Relaxed structures: K2GeAs2

In K2GeAs2, every Ge atom was replaced by Ti or Pb. Each began in the structure of K2GeAs2, and the atoms and the lattice relaxed within its symmetry.

K2GeAs2 (Ibam), relaxed in PBE:
{"group": "Ibam", "cell": {"a": 7.093, "b": 13.506, "c": 6.665}, "sites": [["As", "8j", 0.1701, 0.3959, 0.5], ["Ge", "4b", 0, 0.5, 0.25], ["K", "8j", 0.1652, 0.1419, 0.5]]}

K2PbAs2 (Ibam), relaxed in PBE:
{"group": "Ibam", "cell": {"a": 7.478, "b": 13.54, "c": 7.271}, "sites": [["As", "8j", 0.1954, 0.3905, 0.5], ["K", "8j", 0.1545, 0.1418, 0.5], ["Pb", "4b", 0, 0.5, 0.25]]}

K2PbAs2 (Ibam), held on the lattice of K2GeAs2, relaxed in PBE:
{"group": "Ibam", "cell": {"a": 7.093, "b": 13.506, "c": 6.665}, "sites": [["As", "8j", 0.2031, 0.3827, 0.5], ["K", "8j", 0.1601, 0.1425, 0.5], ["Pb", "4b", 0, 0.5, 0.25]]}

K2PbAs2 (Ibam), held on the lattice of K2GeAs2, relaxed in r2SCAN:
{"group": "Ibam", "cell": {"a": 7.022, "b": 13.389, "c": 6.569}, "sites": [["As", "8j", 0.2045, 0.3837, 0.5], ["K", "8j", 0.1627, 0.1428, 0.5], ["Pb", "4b", 0, 0.5, 0.25]]}
